Tetragonal LaPt4Au8 from first principles

The starting structure is a calculated one from the Alexandria database (agm006073022).

Method
Structure relaxed by r2SCAN in our DFT code. Also run on that structure: all-electron LDA (VWN)+SOC (FLEUR). Relaxed separately: PBEsol (our DFT code) and the machine-learned potential MACE-MPA-0.

Computing times, on virtual CPUs of a shared AMD EPYC server
Method | k-points | One run
r2SCAN (our DFT code) | 6×6×6 | 1.8 min on 1 CPU
r2SCAN (VASP) | 6×6×6 | not given
PBEsol (our DFT code) | 6×6×6 | 77 s on 1 CPU
LDA (VWN)+SOC (FLEUR) | 6×6×6 | not given
MN15-L (VASP) | 6×6×6 | not given
r2SCAN+SOC (our DFT code) | 6×6×6 | 97 s on 4 CPUs
HSE03 (our DFT code) | 6×6×6 | 55 s on 16 CPUs
HSE06 (our DFT code) | 6×6×6 | 56 s on 16 CPUs
MACE-MPA-0 | n/a | under 1 s on 1 CPU
One run is the wall time to compute the 13-atom cell from scratch, at fixed geometry with those k-points, plus any analysis of its bands, orbitals and charges, which differs between methods.

The density of states is a broadened average over interpolated bands, and can be 20% or more from the value at the Fermi level itself.

Structure
The crystal is tetragonal (I4/mmm). Its primitive cell in extended XYZ format, in Å:
13
Lattice="-4.6144 4.6144 2.8335 4.6144 -4.6144 2.8335 4.6144 4.6144 -2.8335" pbc="T T T"
La 0 0 0
Pt 2.307 2.307 1.417
Pt -2.307 2.307 1.417
Pt 2.307 2.307 -1.417
Pt 2.307 -2.307 1.417
Au 3.11 0 0
Au 6.119 0 0
Au 0 3.11 0
Au 0 6.119 0
Au 2.596 4.614 0
Au 2.018 0 2.834
Au 4.614 2.596 0
Au 0 2.018 2.834

Properties
Formation energy (eV/atom): r2SCAN gives −0.311, PBEsol gives −0.261, MACE-MPA-0 gives −0.277
Bulk modulus (GPa): PBEsol gives 166, MACE-MPA-0 gives 124
Density of states within 0.4 eV of E_F (states/eV per atom): r2SCAN gives 0.40, PBEsol gives 0.45, LDA (VWN)+SOC gives 0.45
Shear modulus (GPa): PBEsol gives 44, MACE-MPA-0 gives 28

Stability
At 0 K, PBEsol finds no imaginary vibration at the zone centre.